Relaxed structures: PbSnO2

In PbSnO2, every Pb atom was replaced by Ge, Sr or Ba. Each began in the structure of PbSnO2, and the atoms and the lattice relaxed within its symmetry.

BaSnO2 (P4mm), held on the lattice of PbSnO2, relaxed in rev-vdW-DF2 (VASP):
{"group": "P4mm", "cell": {"a": 3.921, "c": 4.938}, "sites": [["Ba", "1b", 0.5, 0.5, 0.2946], ["O", "2c", 0, 0.5, 0.9623], ["Sn", "1a", 0, 0, 0.7808]]}
